Relaxed structures: PbTe

In PbTe, one Pb atom in 16 was replaced by In, Sb or Bi. All runs used one cell of 32 atoms, in which the atoms and the lattice relaxed.

Sb substituting for Pb in PbTe (Fm-3m), 1 in 16, relaxed in PBE (Quantum ESPRESSO):
{"group": "R3m", "cell": {"a": 18.52, "c": 11.338}, "sites": [["Pb", "9b", 0, 0.5, 0.9991], ["Pb", "9b", 0.0834, 0.1667, 0.6655], ["Pb", "9b", 0.1669, 0.0834, 0.3327], ["Pb", "18c", 0.0001, 0.2503, 0.9993], ["Sb", "3a", 0, 0, 0.9989], ["Te", "3a", 0, 0, 0.4993], ["Te", "9b", 0.0813, 0.1627, 0.1619], ["Te", "9b", 0.1623, 0.0812, 0.8371], ["Te", "9b", 0.1667, 0.3333, 0.8326], ["Te", "18c", 0, 0.25, 0.4994]]}
